Relaxed structures: YRh2Ge2

Films of YRh2Ge2 with (100) faces were cut to different thicknesses. Each has the bulk's composition, and bare surfaces. The in-plane lattice was held at the bulk's, and all atoms relaxed.

The (100) surface of YRh2Ge2 (I4/mmm), 4.1 Å film, relaxed in r2SCAN:
10
Lattice="10.3024 0 0 0 4.109 0 0 0 15.0387" pbc="T T F"
Ge 1.42 2.054 6.135
Ge 8.882 2.054 6.135
Rh 2.52 0 6.64
Rh 7.782 0 6.64
Y 5.151 2.054 7.183
Y 0 0 7.855
Rh 2.631 2.054 8.399
Rh 7.671 2.054 8.399
Ge 3.731 0 8.903
Ge 6.571 0 8.903

The (100) surface of YRh2Ge2 (I4/mmm), 4.1 Å film, relaxed in PBEsol:
10
Lattice="10.2689 0 0 0 4.0775 0 0 0 15.0387" pbc="T T F"
Ge 1.387 2.039 6.146
Ge 8.882 2.039 6.146
Rh 2.522 0 6.649
Rh 7.747 0 6.649
Y 5.134 2.039 7.154
Y 0 0 7.885
Rh 2.612 2.039 8.39
Rh 7.657 2.039 8.39
Ge 3.747 0 8.893
Ge 6.522 0 8.893

The (100) surface of YRh2Ge2 (I4/mmm), 4.1 Å film, relaxed in r2SCAN+rVV10:
10
Lattice="10.2713 0 0 0 4.0949 0 0 0 15.0387" pbc="T T F"
Ge 1.409 2.047 6.142
Ge 8.862 2.047 6.142
Rh 2.527 0 6.638
Rh 7.744 0 6.638
Y 5.136 2.047 7.161
Y 0 0 7.878
Rh 2.608 2.047 8.401
Rh 7.663 2.047 8.401
Ge 3.727 0 8.897
Ge 6.545 0 8.897

The (100) surface of YRh2Ge2 (I4/mmm), 6.1 Å film, relaxed in r2SCAN:
15
Lattice="10.3024 0 0 0 4.109 0 0 0 17.0775" pbc="T T F"
Ge 1.312 2.054 6.368
Ge 8.991 2.054 6.368
Rh 2.538 0 6.583
Rh 7.764 0 6.583
Y 5.151 2.054 6.661
Y 0 0 8.539
Ge 3.881 0 8.539
Ge 6.422 0 8.539
Rh 2.567 2.054 8.539
Rh 7.735 2.054 8.539
Y 5.151 2.054 10.416
Rh 2.538 0 10.494
Rh 7.764 0 10.494
Ge 1.312 2.054 10.709
Ge 8.991 2.054 10.709

The (100) surface of YRh2Ge2 (I4/mmm), 6.1 Å film, relaxed in PBEsol:
15
Lattice="10.2689 0 0 0 4.0775 0 0 0 17.0775" pbc="T T F"
Ge 1.296 2.039 6.371
Ge 8.973 2.039 6.371
Rh 2.532 0 6.589
Rh 7.737 0 6.589
Y 5.134 2.039 6.683
Y 0 0 8.539
Ge 3.874 0 8.539
Ge 6.395 0 8.539
Rh 2.55 2.039 8.539
Rh 7.719 2.039 8.539
Y 5.134 2.039 10.395
Rh 2.532 0 10.488
Rh 7.737 0 10.488
Ge 1.296 2.039 10.706
Ge 8.973 2.039 10.706

The (100) surface of YRh2Ge2 (I4/mmm), 6.1 Å film, relaxed in r2SCAN+rVV10:
15
Lattice="10.2713 0 0 0 4.0949 0 0 0 17.0775" pbc="T T F"
Ge 1.305 2.047 6.367
Ge 8.966 2.047 6.367
Rh 2.536 0 6.583
Rh 7.735 0 6.583
Y 5.136 2.047 6.654
Y 0 0 8.539
Ge 3.871 0 8.539
Ge 6.4 0 8.539
Rh 2.553 2.047 8.539
Rh 7.718 2.047 8.539
Y 5.136 2.047 10.423
Rh 2.536 0 10.495
Rh 7.735 0 10.495
Ge 1.305 2.047 10.711
Ge 8.966 2.047 10.711

The (100) surface of YRh2Ge2 (I4/mmm), 8.2 Å film, relaxed in r2SCAN:
20
Lattice="10.3024 0 0 0 4.109 0 0 0 19.1162" pbc="T T F"
Ge 1.358 2.054 6.307
Ge 8.944 2.054 6.307
Rh 2.562 0 6.585
Rh 7.74 0 6.585
Y 5.151 2.054 6.75
Y 0 0 8.295
Rh 2.582 2.054 8.513
Rh 7.72 2.054 8.513
Ge 3.887 0 8.59
Ge 6.415 0 8.59
Ge 1.264 2.054 10.526
Ge 9.039 2.054 10.526
Rh 2.569 0 10.603
Rh 7.734 0 10.603
Y 5.151 2.054 10.822
Y 0 0 12.366
Rh 2.589 2.054 12.531
Rh 7.713 2.054 12.531
Ge 3.793 0 12.809
Ge 6.509 0 12.809

The (100) surface of YRh2Ge2 (I4/mmm), 8.2 Å film, relaxed in PBEsol:
20
Lattice="10.2689 0 0 0 4.0775 0 0 0 19.1162" pbc="T T F"
Ge 1.337 2.039 6.325
Ge 8.932 2.039 6.325
Rh 2.554 0 6.6
Rh 7.715 0 6.6
Y 5.134 2.039 6.774
Y 0 0 8.32
Rh 2.572 2.039 8.517
Rh 7.697 2.039 8.517
Ge 3.882 0 8.598
Ge 6.387 0 8.598
Ge 1.253 2.039 10.518
Ge 9.016 2.039 10.518
Rh 2.562 0 10.6
Rh 7.707 0 10.6
Y 5.134 2.039 10.796
Y 0 0 12.342
Rh 2.58 2.039 12.516
Rh 7.689 2.039 12.516
Ge 3.798 0 12.792
Ge 6.471 0 12.792

The (100) surface of YRh2Ge2 (I4/mmm), 8.2 Å film, relaxed in r2SCAN+rVV10:
20
Lattice="10.2713 0 0 0 4.0949 0 0 0 19.1162" pbc="T T F"
Ge 1.35 2.047 6.311
Ge 8.921 2.047 6.311
Rh 2.561 0 6.588
Rh 7.71 0 6.588
Y 5.136 2.047 6.739
Y 0 0 8.309
Rh 2.572 2.047 8.515
Rh 7.699 2.047 8.515
Ge 3.879 0 8.594
Ge 6.392 0 8.594
Ge 1.256 2.047 10.523
Ge 9.015 2.047 10.523
Rh 2.564 0 10.602
Rh 7.708 0 10.602
Y 5.136 2.047 10.807
Y 0 0 12.377
Rh 2.574 2.047 12.528
Rh 7.697 2.047 12.528
Ge 3.786 0 12.805
Ge 6.486 0 12.805
